Trigonal MgLa2PbO6 from first principles

This crystal was derived from CaLa2GeO6 (R-3) by replacing Ge by Pb, then replacing Ca by Mg.

Structure relaxed by HSE06 in the program VASP. Relaxed separately: r2SCAN (VASP) and the machine-learned potential MACE-MPA-0.

Computing times, on virtual CPUs of a shared Intel Xeon server
Method | k-points | One run
HSE06 (VASP) | 2×2×2 | 11 min on 1 CPU
r2SCAN (VASP) | 5×5×5 | 2.6 min on 4 CPUs
mBJ (VASP) | 5×5×5 | 7.9 min on 1 CPU
MACE-MPA-0 | n/a | under 1 s on 1 CPU
One run is the wall time to compute the 10-atom cell from scratch, at fixed geometry with those k-points, plus any analysis of its bands, orbitals and charges, which differs between methods. Semilocal runs correct the energies, forces and stresses of HSE06 (VASP) for a coarse k-mesh, and a single run's time leaves them out.

A machine-learned potential finds that this structure, once disturbed, distorts and gains at least 35 meV per atom. Spin-orbit coupling is left out of the properties listed below, though the crystal holds Pb. Optical values are for the mean permittivity over polarisations, from direct transitions, broadened by 0.1 eV or more, and lack excitons, local fields and phonons. They have a k-mesh of their own (8×8×8), which can leave them a few per cent off. For HSE06 they come from its own bands, often on a coarser mesh. The onset of absorption is not the band gap. In tests on known crystals, it was typically 23% too low in PBEsol and 8% too low in r2SCAN, but 9% too high with the hybrid HSE06. In tests on transparent crystals, the index at 589 nm was typically 11% too high in PBEsol and 6% too high in r2SCAN, and 3 or 4% off with the hybrid HSE06. The HSE06 k-mesh is coarse, which can put its gap about 0.1 eV off.

The crystal is trigonal (R-3). Its primitive cell in extended XYZ format, in Å:
10
Lattice="2.9041 1.6767 4.6131 -2.9041 1.6767 4.6131 0 -3.3533 4.6131" pbc="T T T"
O -1.211 -1.344 8.071
O 1.211 1.344 5.768
O 1.769 -0.377 8.071
O -1.769 0.377 5.768
O -0.558 1.72 8.071
O 0.558 -1.72 5.768
Mg 0 0 0
Pb 0 0 6.92
La 0 0 3.395
La 0 0 10.444

Property | Method and value
Band gap (eV) | HSE06 gives 4.26, r2SCAN gives 3.09
Formation energy (eV/atom) | HSE06 gives −2.618, r2SCAN gives −2.809, MACE-MPA-0 gives −2.669
Volume per atom (Å³) | HSE06 gives 13.48, r2SCAN gives 13.58, MACE-MPA-0 gives 13.92
Onset of strong absorption (10 per μm), in eV | HSE06 gives 4.88, r2SCAN gives 3.70
Reflectance at 589 nm (%) | HSE06 gives 11.8, r2SCAN gives 14.8
Refractive index at 589 nm | HSE06 gives 2.05, r2SCAN gives 2.25

In HSE06 the gap is indirect; the conduction edge is mainly Pb s and O p. PBEsol in the program GPAW has no result, as it didn't converge within the allowed steps. LDA in the program GPAW has no result, as it didn't converge within the allowed steps.

At 0 K, MACE-MPA-0 finds it unstable against strain.